Relaxed structures: Y2InGaS6

Hydrostatic pressure was applied to Y2InGaS6. The atoms and the lattice relaxed at each pressure.

Y2InGaS6 (P-6m2), unstable to distortion according to a learned potential, relaxed in revTPSS (VASP):
{"group": "P-6m2", "cell": {"a": 4.257, "c": 15.211}, "sites": [["Ga", "1f", "2/3", "1/3", 0.5], ["In", "1c", "1/3", "2/3", 0], ["S", "1a", 0, 0, 0], ["S", "1b", 0, 0, 0.5], ["S", "2h", "1/3", "2/3", 0.1733], ["S", "2i", "2/3", "1/3", 0.3437], ["Y", "2g", 0, 0, 0.2606]]}

Y2InGaS6 (P-6m2), at 1.5 GPa, relaxed in r2SCAN (VASP):
{"group": "P-6m2", "cell": {"a": 4.201, "c": 15.245}, "sites": [["Ga", "1f", "2/3", "1/3", 0.5], ["In", "1c", "1/3", "2/3", 0], ["S", "1a", 0, 0, 0], ["S", "1b", 0, 0, 0.5], ["S", "2h", "1/3", "2/3", 0.172], ["S", "2i", "2/3", "1/3", 0.344], ["Y", "2g", 0, 0, 0.2597]]}

Y2InGaS6 (P-6m2), at 1.5 GPa, relaxed in PBEsol (GPAW):
{"group": "P-6m2", "cell": {"a": 4.194, "c": 14.979}, "sites": [["Ga", "1f", "2/3", "1/3", 0.5], ["In", "1c", "1/3", "2/3", 0], ["S", "1a", 0, 0, 0], ["S", "1b", 0, 0, 0.5], ["S", "2h", "1/3", "2/3", 0.1728], ["S", "2i", "2/3", "1/3", 0.3419], ["Y", "2g", 0, 0, 0.2594]]}

Y2InGaS6 (P-6m2), at 1.5 GPa, relaxed in LDA (VASP):
{"group": "P-6m2", "cell": {"a": 4.166, "c": 14.836}, "sites": [["Ga", "1f", "2/3", "1/3", 0.5], ["In", "1c", "1/3", "2/3", 0], ["S", "1a", 0, 0, 0], ["S", "1b", 0, 0, 0.5], ["S", "2h", "1/3", "2/3", 0.1734], ["S", "2i", "2/3", "1/3", 0.3432], ["Y", "2g", 0, 0, 0.2604]]}

Y2InGaS6 (P-6m2), at 3 GPa, relaxed in r2SCAN (VASP):
{"group": "P-6m2", "cell": {"a": 4.178, "c": 15.151}, "sites": [["Ga", "1f", "2/3", "1/3", 0.5], ["In", "1c", "1/3", "2/3", 0], ["S", "1a", 0, 0, 0], ["S", "1b", 0, 0, 0.5], ["S", "2h", "1/3", "2/3", 0.1718], ["S", "2i", "2/3", "1/3", 0.344], ["Y", "2g", 0, 0, 0.2596]]}

Y2InGaS6 (P-6m2), at 3 GPa, relaxed in PBEsol (GPAW):
{"group": "P-6m2", "cell": {"a": 4.172, "c": 14.883}, "sites": [["Ga", "1f", "2/3", "1/3", 0.5], ["In", "1c", "1/3", "2/3", 0], ["S", "1a", 0, 0, 0], ["S", "1b", 0, 0, 0.5], ["S", "2h", "1/3", "2/3", 0.1726], ["S", "2i", "2/3", "1/3", 0.3418], ["Y", "2g", 0, 0, 0.2592]]}

Y2InGaS6 (P-6m2), at 3 GPa, relaxed in LDA (VASP):
{"group": "P-6m2", "cell": {"a": 4.144, "c": 14.749}, "sites": [["Ga", "1f", "2/3", "1/3", 0.5], ["In", "1c", "1/3", "2/3", 0], ["S", "1a", 0, 0, 0], ["S", "1b", 0, 0, 0.5], ["S", "2h", "1/3", "2/3", 0.1732], ["S", "2i", "2/3", "1/3", 0.3431], ["Y", "2g", 0, 0, 0.2603]]}

Y2InGaS6 (P-6m2), at 4.5 GPa, relaxed in r2SCAN (VASP):
{"group": "P-6m2", "cell": {"a": 4.157, "c": 15.062}, "sites": [["Ga", "1f", "2/3", "1/3", 0.5], ["In", "1c", "1/3", "2/3", 0], ["S", "1a", 0, 0, 0], ["S", "1b", 0, 0, 0.5], ["S", "2h", "1/3", "2/3", 0.1717], ["S", "2i", "2/3", "1/3", 0.3439], ["Y", "2g", 0, 0, 0.2595]]}

Y2InGaS6 (P-6m2), at 4.5 GPa, relaxed in PBEsol (GPAW):
{"group": "P-6m2", "cell": {"a": 4.151, "c": 14.796}, "sites": [["Ga", "1f", "2/3", "1/3", 0.5], ["In", "1c", "1/3", "2/3", 0], ["S", "1a", 0, 0, 0], ["S", "1b", 0, 0, 0.5], ["S", "2h", "1/3", "2/3", 0.1725], ["S", "2i", "2/3", "1/3", 0.3417], ["Y", "2g", 0, 0, 0.2591]]}

Y2InGaS6 (P-6m2), at 4.5 GPa, relaxed in LDA (VASP):
{"group": "P-6m2", "cell": {"a": 4.123, "c": 14.668}, "sites": [["Ga", "1f", "2/3", "1/3", 0.5], ["In", "1c", "1/3", "2/3", 0], ["S", "1a", 0, 0, 0], ["S", "1b", 0, 0, 0.5], ["S", "2h", "1/3", "2/3", 0.1731], ["S", "2i", "2/3", "1/3", 0.343], ["Y", "2g", 0, 0, 0.2602]]}

Y2InGaS6 (P-6m2), at 6 GPa, relaxed in r2SCAN (VASP):
{"group": "P-6m2", "cell": {"a": 4.137, "c": 14.982}, "sites": [["Ga", "1f", "2/3", "1/3", 0.5], ["In", "1c", "1/3", "2/3", 0], ["S", "1a", 0, 0, 0], ["S", "1b", 0, 0, 0.5], ["S", "2h", "1/3", "2/3", 0.1716], ["S", "2i", "2/3", "1/3", 0.3439], ["Y", "2g", 0, 0, 0.2594]]}

Y2InGaS6 (P-6m2), at 6 GPa, relaxed in PBEsol (GPAW):
{"group": "P-6m2", "cell": {"a": 4.132, "c": 14.712}, "sites": [["Ga", "1f", "2/3", "1/3", 0.5], ["In", "1c", "1/3", "2/3", 0], ["S", "1a", 0, 0, 0], ["S", "1b", 0, 0, 0.5], ["S", "2h", "1/3", "2/3", 0.1724], ["S", "2i", "2/3", "1/3", 0.3416], ["Y", "2g", 0, 0, 0.259]]}

Y2InGaS6 (P-6m2), at 6 GPa, relaxed in LDA (VASP):
{"group": "P-6m2", "cell": {"a": 4.104, "c": 14.591}, "sites": [["Ga", "1f", "2/3", "1/3", 0.5], ["In", "1c", "1/3", "2/3", 0], ["S", "1a", 0, 0, 0], ["S", "1b", 0, 0, 0.5], ["S", "2h", "1/3", "2/3", 0.173], ["S", "2i", "2/3", "1/3", 0.343], ["Y", "2g", 0, 0, 0.2601]]}

Y2InGaS6 (P-6m2), at 6 GPa, relaxed in revTPSS (VASP):
{"group": "P-6m2", "cell": {"a": 4.16, "c": 14.844}, "sites": [["Ga", "1f", "2/3", "1/3", 0.5], ["In", "1c", "1/3", "2/3", 0], ["S", "1a", 0, 0, 0], ["S", "1b", 0, 0, 0.5], ["S", "2h", "1/3", "2/3", 0.1725], ["S", "2i", "2/3", "1/3", 0.3436], ["Y", "2g", 0, 0, 0.26]]}
